Magnetic moments of Mn6ZrO8 (R-3m)

The starting structure is that of Ca6HfO8 (Fm-3m), with Ca replaced by Mn, and Hf replaced by Zr.

VASP relaxed the atoms and the lattice in PBE+U, with PBE PAW potentials (O, Mn_pv, Zr_sv), a 520 eV cutoff, Gaussian smearing of 0.05 eV, U = 3.9 eV on Mn d and 4×4×4 k-points along the computed cell's own vectors. r2SCAN was run once at that geometry, with no U, from the same starting spins. The spins are collinear and spin–orbit coupling is left out, so no moment has an orbital part. An atom's moment is the part within a sphere round it, so the atoms' moments needn't add up to the cell's. In a test, such moments on V to Ni lay typically 0.2 to 0.4 μB from measured ordered moments. In a test, a search of spin orders like the one below ended with antiparallel spins for three in four known antiferromagnets, and with parallel ones for seven in eight ferromagnets.

Computing times, on virtual CPUs of a shared Intel Xeon server
Method | k-points | Work | Runs | Total CPU time
PBE+U (VASP) | 4×4×4 | 1 cell of 15 atoms, relaxed | 6 | 25 min
r2SCAN (VASP) | 4×4×4 | 1 cell of 15 atoms, fixed geometry | 1 | 17 min
A total includes any relaxation, mostly from another method's geometry, and further runs for band edges, spin states, other properties or references, whose cells and meshes can differ.

The relaxed crystal lies within 0.1 Å of the higher symmetry Fm-3m. In a test of crystals so near a higher symmetry, about one in twenty had stopped over 1 meV per atom short of its minimum. The PBE+U formation energy is against the pure elements, each relaxed by the same method but with no U on Mn. It includes the fitted corrections of Wang et al. (2021) that the Materials Project uses: −0.687 eV for each O and −1.668 eV for each Mn. In a test on known compounds, such values lay typically 0.05 eV per atom from measured enthalpies, and over 0.18 in one case of ten. It doesn't show whether the crystal is stable against other compounds.

Net spin moment of the 15-atom cell: PBE+U gives 0.00 μB, r2SCAN gives 0.00 μB
Formation energy: PBE+U gives −2.295 eV/atom
Volume: PBE+U gives 12.31 Å³ per atom

In PBE+U the state given has antiparallel spins that cancel, and a gap at the computed k-points. Its spins started with sizes of 5 μB on Mn. The crystal was first relaxed from a start with parallel spins, and two other patterns of signs were then tried at that geometry. The lower lay 48 meV per atom of Mn below the first state, so it was relaxed in its turn and is the one given. The first had parallel spins, with a net moment of 30.00 μB for this cell. An order that wasn't tried may lie lower. The relaxation kept the symmetry of the atoms and their starting spins. Any distortions of under 0.02 Å were then averaged out. The crystal started in the space group Fm-3m and ended in R-3m. That change may belong to this one state at 0 K, and need not be seen in a sample.

The crystal is trigonal (R-3m). Its 15-atom cell in fractional coordinates:
a, b, c = 6.413, 6.369, 6.413 Å; α, β, γ = 59.77°, 60°, 59.77°
O 0.7671 0.2335 0.2323
O 0.2504 0.2487 0.2504
O 0.2329 0.7665 0.2329
O 0.2323 0.2335 0.7671
O 0.7671 0.2335 0.7671
O 0.7677 0.7665 0.2329
O 0.7496 0.7513 0.7496
O 0.2329 0.7665 0.7677
Mn 0.5 0 0
Mn 0.5 0 0.5
Mn 0 0 0.5
Mn 0.5 0.5 0
Mn 0 0.5 0
Mn 0 0.5 0.5
Zr 0 0 0

Spin moments in μB, in the same order of atoms:
PBE+U: 0.00 0.00 0.00 0.00 0.00 0.00 0.00 0.00 4.59 4.59 4.59 −4.58 −4.58 −4.58 0.00
r2SCAN: 0.00 0.00 0.00 0.00 0.00 0.00 0.00 0.00 4.49 4.49 4.49 −4.49 −4.49 −4.49 0.00